Relaxed structures: LiAu3

Biaxial strain was applied to LiAu3 in the (001) plane. Positive strain is tensile. The atoms and the rest of the lattice relaxed, so that the only stress is the imposed one.

LiAu3 (I4/mmm), relaxed in PBE (VASP):
{"group": "I4/mmm", "cell": {"a": 4.008, "c": 8.388}, "sites": [["Au", "2b", 0, 0, 0.5], ["Au", "4d", 0, 0.5, 0.25], ["Li", "2a", 0, 0, 0]]}

LiAu3 (I4/mmm), +0.75% biaxial strain in the (001) plane, relaxed in PBE (VASP):
{"group": "I4/mmm", "cell": {"a": 4.038, "c": 8.311}, "sites": [["Au", "2b", 0, 0, 0.5], ["Au", "4d", 0, 0.5, 0.25], ["Li", "2a", 0, 0, 0]]}

LiAu3 (I4/mmm), +1.5% biaxial strain in the (001) plane, relaxed in PBE (VASP):
{"group": "I4/mmm", "cell": {"a": 4.068, "c": 8.228}, "sites": [["Au", "2b", 0, 0, 0.5], ["Au", "4d", 0, 0.5, 0.25], ["Li", "2a", 0, 0, 0]]}

LiAu3 (I4/mmm), +2.25% biaxial strain in the (001) plane, relaxed in PBE (VASP):
{"group": "I4/mmm", "cell": {"a": 4.098, "c": 8.139}, "sites": [["Au", "2b", 0, 0, 0.5], ["Au", "4d", 0, 0.5, 0.25], ["Li", "2a", 0, 0, 0]]}

LiAu3 (I4/mmm), +2.25% biaxial strain in the (001) plane, other dimensions held, relaxed in PBE (VASP):
{"group": "I4/mmm", "cell": {"a": 4.098, "c": 8.388}, "sites": [["Au", "2b", 0, 0, 0.5], ["Au", "4d", 0, 0.5, 0.25], ["Li", "2a", 0, 0, 0]]}
